Relaxed structures: Sn3Ge4Si3

One point defect at a time was put into Sn3Ge4Si3: Ge vacancy (next to 2 Ge, 1 Si and 1 Sn); Sn-on-Ge antisite (next to 2 Ge, 1 Si and 1 Sn). The perfect cell has 30 atoms. Its lattice was held, and the atoms relaxed.

Sn3Ge4Si3 (P1), relaxed in r2SCAN (VASP):
30
Lattice="-1.5966 4.1566 5.6462 1.5966 8.3132 -5.6462 -10.7214 2.0783 0.0158" pbc="T T T"
Sn -5.35 10.391 -4.521
Sn -1.027 6.232 -3.241
Sn -1.027 10.389 -3.241
Ge -5.583 8.313 -2.959
Ge -7.953 8.313 -2.236
Ge -7.953 12.47 -2.236
Si -1.577 4.155 -1.812
Si -1.577 8.311 -1.812
Si -3.873 4.158 -1.249
Si -3.873 8.314 -1.249
Ge -8.556 6.237 -0.965
Ge -8.556 10.393 -0.965
Si -0.047 4.156 -0.003
Si -0.047 8.313 -0.003
Si -0.047 12.47 -0.003
Sn -4.322 2.08 0.189
Sn -4.322 6.237 0.189
Sn -4.322 10.393 0.189
Sn -6.947 6.234 1.125
Sn -6.947 10.391 1.125
Ge -10.928 4.158 1.348
Ge -10.928 8.315 1.348
Ge -10.928 12.472 1.348
Sn -2.624 6.232 2.405
Ge -7.18 4.157 2.688
Ge -7.18 8.313 2.688
Ge -9.549 8.313 3.411
Si -3.174 4.155 3.834
Si -5.47 4.158 4.397
Ge -10.153 6.237 4.681

Sn3Ge4Si3 (P1), relaxed in PBEsol (VASP):
30
Lattice="-1.5909 4.1504 5.6258 1.5909 8.3008 -5.6258 -10.6959 2.0752 0.012" pbc="T T T"
Sn -5.347 10.376 -4.511
Sn -1.015 6.223 -3.227
Sn -1.015 10.373 -3.227
Ge -5.57 8.302 -2.949
Ge -7.932 8.299 -2.228
Ge -7.932 12.449 -2.228
Si -1.576 4.148 -1.808
Si -1.576 8.299 -1.808
Si -3.866 4.153 -1.243
Si -3.866 8.303 -1.243
Ge -8.544 6.226 -0.973
Ge -8.544 10.376 -0.973
Si -0.052 4.15 -0.001
Si -0.052 8.3 -0.001
Si -0.052 12.45 -0.001
Sn -4.312 2.078 0.193
Sn -4.312 6.229 0.193
Sn -4.312 10.379 0.193
Sn -6.938 6.226 1.115
Sn -6.938 10.376 1.115
Ge -10.891 4.152 1.335
Ge -10.891 8.302 1.335
Ge -10.891 12.453 1.335
Sn -2.606 6.223 2.399
Ge -7.161 4.152 2.676
Ge -7.161 8.302 2.676
Ge -9.523 8.299 3.398
Si -3.167 4.148 3.818
Si -5.457 4.153 4.383
Ge -10.135 6.226 4.653

A neutral Sn-on-Ge antisite (next to 2 Ge, 1 Si and 1 Sn) in Sn3Ge4Si3 (P1), 30-atom cell, relaxed in r2SCAN (VASP):
30
Lattice="-1.5966 4.1566 5.6462 1.5966 8.3132 -5.6462 -10.7214 2.0783 0.0158" pbc="T T T"
Sn -5.352 10.39 -4.524
Sn -1.026 6.246 -3.224
Sn -1.014 10.388 -3.226
Ge -5.564 8.308 -2.964
Ge -7.926 8.21 -2.301
Si -1.587 4.157 -1.823
Si -1.615 8.314 -1.816
Si -3.888 8.327 -1.25
Si -3.872 4.143 -1.226
Ge -8.558 6.216 -0.97
Sn -8.558 10.393 -0.979
Si -0.058 4.166 -0.023
Si -0.181 8.303 0.041
Si -0.045 12.469 -0.002
Sn -4.314 2.071 0.213
Sn -4.307 6.244 0.18
Sn -4.284 10.394 0.197
Sn -6.925 6.254 1.103
Sn -6.857 10.37 1.202
Ge -10.928 4.18 1.323
Ge -10.952 12.465 1.346
Ge -10.959 8.299 1.365
Sn -2.643 6.218 2.421
Ge -7.149 4.181 2.657
Ge -7.174 8.292 2.72
Ge -9.512 4.261 3.343
Ge -9.555 8.315 3.411
Si -3.184 4.148 3.847
Si -5.477 4.159 4.402
Ge -10.151 6.261 4.674

A neutral Sn-on-Ge antisite (next to 2 Ge, 1 Si and 1 Sn) in Sn3Ge4Si3 (P1), 30-atom cell, relaxed in PBEsol (VASP):
30
Lattice="-1.5909 4.1504 5.6258 1.5909 8.3008 -5.6258 -10.6959 2.0752 0.012" pbc="T T T"
Sn -5.347 10.373 -4.513
Sn -1.012 6.235 -3.208
Sn -0.999 10.372 -3.209
Ge -5.55 8.294 -2.958
Ge -7.904 8.198 -2.294
Si -1.587 4.15 -1.821
Si -1.614 8.3 -1.815
Si -3.865 4.136 -1.22
Si -3.881 8.316 -1.247
Ge -8.547 6.209 -0.974
Sn -8.552 10.38 -0.989
Si -0.065 4.161 -0.022
Si -0.19 8.29 0.044
Si -0.049 12.451 0.001
Sn -4.302 2.069 0.22
Sn -4.294 6.237 0.182
Sn -4.272 10.378 0.203
Sn -6.914 6.244 1.092
Sn -6.849 10.35 1.187
Ge -10.891 4.174 1.311
Ge -10.916 12.448 1.332
Ge -10.925 8.286 1.353
Sn -2.628 6.205 2.416
Ge -7.126 4.175 2.646
Ge -7.157 8.277 2.708
Ge -9.483 4.259 3.33
Ge -9.529 8.306 3.398
Si -3.178 4.14 3.834
Si -5.464 4.153 4.391
Ge -10.132 6.256 4.649
